Relaxed structures: Nb4B2SnTe

A uniaxial stress strained Nb4B2SnTe along [11-20]. Positive strain is tensile. Indices refer to the conventional cell of the ordered crystal (P-6m2). The atoms and the rest of the lattice relaxed, so that the only stress is the imposed one.

Nb4B2SnTe (P-6m2), relaxed in rev-vdW-DF2 (VASP):
{"group": "P-6m2", "cell": {"a": 3.402, "c": 13.201}, "sites": [["B", "2h", "1/3", "2/3", 0.2546], ["Nb", "2g", 0, 0, 0.1675], ["Nb", "2i", "2/3", "1/3", 0.3434], ["Sn", "1e", "2/3", "1/3", 0], ["Te", "1b", 0, 0, 0.5]]}

Nb4B2SnTe (P-6m2), relaxed in MS-PBEl (VASP):
{"group": "P-6m2", "cell": {"a": 3.393, "c": 13.189}, "sites": [["B", "2h", "1/3", "2/3", 0.2551], ["Nb", "2g", 0, 0, 0.1679], ["Nb", "2i", "2/3", "1/3", 0.3444], ["Sn", "1e", "2/3", "1/3", 0], ["Te", "1b", 0, 0, 0.5]]}

Nb4B2SnTe (P-6m2), relaxed in r2SCAN+SOC (our DFT code):
{"group": "P-6m2", "cell": {"a": 3.419, "c": 13.167}, "sites": [["B", "2h", "1/3", "2/3", 0.2548], ["Nb", "2g", 0, 0, 0.168], ["Nb", "2i", "2/3", "1/3", 0.3432], ["Sn", "1e", "2/3", "1/3", 0], ["Te", "1b", 0, 0, 0.5]]}

Nb4B2SnTe (P-6m2), -2.4% uniaxial strain along [11-20], relaxed in r2SCAN (our DFT code):
{"group": "Amm2", "cell": {"a": 13.296, "b": 3.337, "c": 5.943}, "sites": [["B", "4c", 0.255, 0, 0.3331], ["Nb", "4c", 0.1679, 0, 0.6652], ["Nb", "4c", 0.3436, 0, 0.0017], ["Sn", "2a", 0, 0, 0.9951], ["Te", "2b", 0.5, 0, 0.6716]]}

Nb4B2SnTe (P-6m2), -2.4% uniaxial strain along [11-20], relaxed in PBEsol (our DFT code):
{"group": "Amm2", "cell": {"a": 13.342, "b": 3.291, "c": 5.845}, "sites": [["B", "4c", 0.255, 0, 0.3332], ["Nb", "4c", 0.1673, 0, 0.6652], ["Nb", "4c", 0.3447, 0, 0.0016], ["Sn", "2a", 0, 0, 0.9951], ["Te", "2b", 0.5, 0, 0.6715]]}

Nb4B2SnTe (P-6m2), -2.4% uniaxial strain along [11-20], relaxed in r2SCAN+SOC (our DFT code):
{"group": "Amm2", "cell": {"a": 13.292, "b": 3.337, "c": 5.944}, "sites": [["B", "4c", 0.2549, 0, 0.3331], ["Nb", "4c", 0.1678, 0, 0.6653], ["Nb", "4c", 0.3434, 0, 0.0017], ["Sn", "2a", 0, 0, 0.995], ["Te", "2b", 0.5, 0, 0.6716]]}

Nb4B2SnTe (P-6m2), -2.4% uniaxial strain along [11-20], relaxed in HSE06 (our DFT code):
{"group": "Amm2", "cell": {"a": 13.231, "b": 3.314, "c": 5.902}, "sites": [["B", "4c", 0.2555, 0, 0.3331], ["Nb", "4c", 0.1687, 0, 0.6651], ["Nb", "4c", 0.3443, 0, 0.0016], ["Sn", "2a", 0, 0, 0.9954], ["Te", "2b", 0.5, 0, 0.6716]]}

Nb4B2SnTe (P-6m2), -1.2% uniaxial strain along [11-20], relaxed in r2SCAN (our DFT code):
{"group": "Amm2", "cell": {"a": 13.225, "b": 3.378, "c": 5.937}, "sites": [["B", "4c", 0.2549, 0, 0.3332], ["Nb", "4c", 0.168, 0, 0.666], ["Nb", "4c", 0.3434, 0, 0.0009], ["Sn", "2a", 0, 0, 0.9974], ["Te", "2b", 0.5, 0, 0.6692]]}

Nb4B2SnTe (P-6m2), -1.2% uniaxial strain along [11-20], relaxed in PBEsol (our DFT code):
{"group": "Amm2", "cell": {"a": 13.262, "b": 3.331, "c": 5.841}, "sites": [["B", "4c", 0.255, 0, 0.3332], ["Nb", "4c", 0.1673, 0, 0.6659], ["Nb", "4c", 0.3446, 0, 0.0008], ["Sn", "2a", 0, 0, 0.9976], ["Te", "2b", 0.5, 0, 0.6691]]}

Nb4B2SnTe (P-6m2), -1.2% uniaxial strain along [11-20], relaxed in r2SCAN+SOC (our DFT code):
{"group": "Amm2", "cell": {"a": 13.225, "b": 3.378, "c": 5.936}, "sites": [["B", "4c", 0.2548, 0, 0.3332], ["Nb", "4c", 0.1679, 0, 0.666], ["Nb", "4c", 0.3433, 0, 0.0009], ["Sn", "2a", 0, 0, 0.9974], ["Te", "2b", 0.5, 0, 0.6692]]}

Nb4B2SnTe (P-6m2), -1.2% uniaxial strain along [11-20], relaxed in HSE06 (our DFT code):
{"group": "Amm2", "cell": {"a": 13.172, "b": 3.354, "c": 5.892}, "sites": [["B", "4c", 0.2555, 0, 0.3332], ["Nb", "4c", 0.1688, 0, 0.6659], ["Nb", "4c", 0.3442, 0, 0.0008], ["Sn", "2a", 0, 0, 0.9977], ["Te", "2b", 0.5, 0, 0.6691]]}

Nb4B2SnTe (P-6m2), +1.2% uniaxial strain along [11-20], relaxed in r2SCAN (our DFT code):
{"group": "Amm2", "cell": {"a": 13.113, "b": 3.46, "c": 5.909}, "sites": [["B", "4c", 0.2548, 0, 0.6665], ["Nb", "4c", 0.1682, 0, 0.3327], ["Nb", "4c", 0.3431, 0, 0.0009], ["Sn", "2a", 0, 0, 0.9974], ["Te", "2b", 0.5, 0, 0.3358]]}

Nb4B2SnTe (P-6m2), +1.2% uniaxial strain along [11-20], relaxed in PBEsol (our DFT code):
{"group": "Amm2", "cell": {"a": 13.093, "b": 3.412, "c": 5.837}, "sites": [["B", "4c", 0.2549, 0, 0.6666], ["Nb", "4c", 0.1676, 0, 0.3326], ["Nb", "4c", 0.3441, 0, 0.0008], ["Sn", "2a", 0, 0, 0.9976], ["Te", "2b", 0.5, 0, 0.3357]]}

Nb4B2SnTe (P-6m2), +1.2% uniaxial strain along [11-20], relaxed in r2SCAN+SOC (our DFT code):
{"group": "Amm2", "cell": {"a": 13.112, "b": 3.46, "c": 5.909}, "sites": [["B", "4c", 0.2548, 0, 0.6665], ["Nb", "4c", 0.1681, 0, 0.3327], ["Nb", "4c", 0.343, 0, 0.0009], ["Sn", "2a", 0, 0, 0.9974], ["Te", "2b", 0.5, 0, 0.3358]]}

Nb4B2SnTe (P-6m2), +1.2% uniaxial strain along [11-20], relaxed in HSE06 (our DFT code):
{"group": "Amm2", "cell": {"a": 13.058, "b": 3.436, "c": 5.866}, "sites": [["B", "4c", 0.2554, 0, 0.6665], ["Nb", "4c", 0.1688, 0, 0.3326], ["Nb", "4c", 0.3441, 0, 0.0008], ["Sn", "2a", 0, 0, 0.9975], ["Te", "2b", 0.5, 0, 0.3359]]}

Nb4B2SnTe (P-6m2), +2.4% uniaxial strain along [11-20], relaxed in r2SCAN (our DFT code):
{"group": "Amm2", "cell": {"a": 13.058, "b": 3.501, "c": 5.897}, "sites": [["B", "4c", 0.2548, 0, 0.6664], ["Nb", "4c", 0.1683, 0, 0.332], ["Nb", "4c", 0.3429, 0, 0.0017], ["Sn", "2a", 0, 0, 0.9949], ["Te", "2b", 0.5, 0, 0.3382]]}

Nb4B2SnTe (P-6m2), +2.4% uniaxial strain along [11-20], relaxed in PBEsol (our DFT code):
{"group": "Amm2", "cell": {"a": 13.029, "b": 3.452, "c": 5.827}, "sites": [["B", "4c", 0.2548, 0, 0.6664], ["Nb", "4c", 0.1677, 0, 0.3319], ["Nb", "4c", 0.344, 0, 0.0018], ["Sn", "2a", 0, 0, 0.9949], ["Te", "2b", 0.5, 0, 0.3383]]}

Nb4B2SnTe (P-6m2), +2.4% uniaxial strain along [11-20], relaxed in rev-vdW-DF2 (VASP):
{"group": "Amm2", "cell": {"a": 13.078, "b": 3.483, "c": 5.87}, "sites": [["B", "4c", 0.2546, 0, 0.6664], ["Nb", "4c", 0.1677, 0, 0.3318], ["Nb", "4c", 0.3432, 0, 0.0018], ["Sn", "2a", 0, 0, 0.9946], ["Te", "2b", 0.5, 0, 0.3386]]}

Nb4B2SnTe (P-6m2), +2.4% uniaxial strain along [11-20], relaxed in MS-PBEl (VASP):
{"group": "Amm2", "cell": {"a": 13.067, "b": 3.473, "c": 5.855}, "sites": [["B", "4c", 0.255, 0, 0.6665], ["Nb", "4c", 0.1681, 0, 0.3319], ["Nb", "4c", 0.3442, 0, 0.002], ["Sn", "2a", 0, 0, 0.9939], ["Te", "2b", 0.5, 0, 0.3387]]}

Nb4B2SnTe (P-6m2), +2.4% uniaxial strain along [11-20], relaxed in r2SCAN+SOC (our DFT code):
{"group": "Amm2", "cell": {"a": 13.057, "b": 3.501, "c": 5.898}, "sites": [["B", "4c", 0.2547, 0, 0.6664], ["Nb", "4c", 0.1682, 0, 0.332], ["Nb", "4c", 0.3427, 0, 0.0017], ["Sn", "2a", 0, 0, 0.9949], ["Te", "2b", 0.5, 0, 0.3382]]}

Nb4B2SnTe (P-6m2), +2.4% uniaxial strain along [11-20], relaxed in HSE06 (our DFT code):
{"group": "Amm2", "cell": {"a": 13.001, "b": 3.477, "c": 5.851}, "sites": [["B", "4c", 0.2553, 0, 0.6664], ["Nb", "4c", 0.1687, 0, 0.332], ["Nb", "4c", 0.3439, 0, 0.0016], ["Sn", "2a", 0, 0, 0.9948], ["Te", "2b", 0.5, 0, 0.3385]]}

Nb4B2SnTe (P-6m2), +2.4% uniaxial strain along [11-20], other dimensions held, relaxed in r2SCAN (our DFT code):
{"group": "Amm2", "cell": {"a": 13.169, "b": 3.501, "c": 5.922}, "sites": [["B", "4c", 0.2551, 0, 0.6664], ["Nb", "4c", 0.1691, 0, 0.3322], ["Nb", "4c", 0.3426, 0, 0.0015], ["Sn", "2a", 0, 0, 0.9959], ["Te", "2b", 0.5, 0, 0.3374]]}

Nb4B2SnTe (P-6m2), +2.4% uniaxial strain along [11-20], other dimensions held, relaxed in PBEsol (our DFT code):
{"group": "Amm2", "cell": {"a": 13.176, "b": 3.452, "c": 5.84}, "sites": [["B", "4c", 0.2552, 0, 0.6664], ["Nb", "4c", 0.1684, 0, 0.3319], ["Nb", "4c", 0.3438, 0, 0.0016], ["Sn", "2a", 0, 0, 0.9955], ["Te", "2b", 0.5, 0, 0.3379]]}

Nb4B2SnTe (P-6m2), +2.4% uniaxial strain along [11-20], other dimensions held, relaxed in r2SCAN+SOC (our DFT code):
{"group": "Amm2", "cell": {"a": 13.167, "b": 3.501, "c": 5.923}, "sites": [["B", "4c", 0.255, 0, 0.6664], ["Nb", "4c", 0.169, 0, 0.3322], ["Nb", "4c", 0.3425, 0, 0.0015], ["Sn", "2a", 0, 0, 0.9959], ["Te", "2b", 0.5, 0, 0.3373]]}

Nb4B2SnTe (P-6m2), +2.4% uniaxial strain along [11-20], other dimensions held, relaxed in HSE06 (our DFT code):
{"group": "Amm2", "cell": {"a": 13.113, "b": 3.477, "c": 5.88}, "sites": [["B", "4c", 0.2557, 0, 0.6664], ["Nb", "4c", 0.1698, 0, 0.3322], ["Nb", "4c", 0.3436, 0, 0.0013], ["Sn", "2a", 0, 0, 0.996], ["Te", "2b", 0.5, 0, 0.3374]]}
